Trigonal RbMnVBr6 from first principles

The starting structure is a calculated one from the Alexandria database (agm005084877).

How was it computed?
Structure relaxed by r2SCAN in our DFT code. Relaxed separately: PBEsol (our DFT code) and the machine-learned potential PET-OMat-S.

Computing times, on virtual CPUs of a shared AMD EPYC server
Method | k-points | One run
r2SCAN (our DFT code) | 6×6×4 | 78 s on 2 CPUs
r2SCAN (VASP) | 6×6×4 | not given
PBEsol (our DFT code) | 6×6×4 | 65 s on 1 CPU
r2SCAN (our DFT code, second run) | 6×6×4 | 94 s on 1 CPU
HSE06 (VASP) | 3×3×2 | not given
PET-OMat-S | n/a | under 1 s on 1 CPU
PBEsol+DMFT (w2dynamics) | 6×6×4 | not given
One run is the wall time to compute the 9-atom cell from scratch, at fixed geometry with those k-points, plus any analysis of its bands, orbitals and charges, which differs between methods. DMFT's k-points and times are for primitive cells, which can have fewer atoms, and one run covers its bands and all the iterations of its loop.

r2SCAN often misses the gap of magnetic compounds like this one. The formation energy's elemental references include the Br2 molecule and antiferromagnetic fcc Mn. The density of states is a broadened average over interpolated bands, and can be 20% or more from the value at the Fermi level itself. Bulk RbMnVBr6 was computed with parallel spins. At its relaxed geometry under PBEsol, the lower of two antiparallel starts ends within 15 meV per magnetic atom, so the true order is left open. A review of the runs doubts the band gap and density of states from r2SCAN (our DFT code) and r2SCAN (our DFT code, second run), as the run may have ended in a false, metastable or unconverged electronic or spin state.

Where are the atoms?
data_RbMnVBr6
_symmetry_space_group_name_H-M 'P312'
_symmetry_Int_Tables_number 149
_cell_length_a 6.761
_cell_length_b 6.761
_cell_length_c 7.745
_cell_angle_alpha 90
_cell_angle_beta 90
_cell_angle_gamma 120
loop_
_atom_site_label
_atom_site_fract_x
_atom_site_fract_y
_atom_site_fract_z
V1 0.6667 0.3333 0.5
Mn1 0.3333 0.6667 0.5
Br1 0.3726 0.0122 0.3087
Rb1 0 0 0

What does the calculation predict?
Property | r2SCAN | PBEsol | PET-OMat-S
Formation energy (eV/atom) | −1.484 | −1.150 | −1.209
Spin moment per atom (μB) | 0.78 | 0.78 | n/a
Volume per atom (Å³) | 34.06 | 32.78 | 34.90
Bulk modulus (GPa) | n/a | 16 | 14
Density of states at E_F (states/eV per atom) | 0.64 | 0.76 | n/a
Shear modulus (GPa) | n/a | 7 | 6

It has no band gap in r2SCAN, and the states at the Fermi level are mainly V d. The hybrid HSE06 in our DFT code has no result, as its electronic state failed the program's own checks. Dynamical mean-field theory (PBEsol+DMFT in w2dynamics; U = 6.8 eV and J = 0.76 eV on Mn d; U = 5.8 eV and J = 0.64 eV on V d; a static U of 3 eV on Br p) describes the paramagnet at 600 K. Such results depend on U and J, and a gap is typically 0.6 eV off. The paramagnet is an insulator, whose states are 76% V and Mn d just below the gap and 89% just above. It has a gap of about 0.8 eV and unscreened d moments of up to 4.9 μB.

What is known of its stability?
At 0 K, PBEsol finds no imaginary vibration at the zone centre.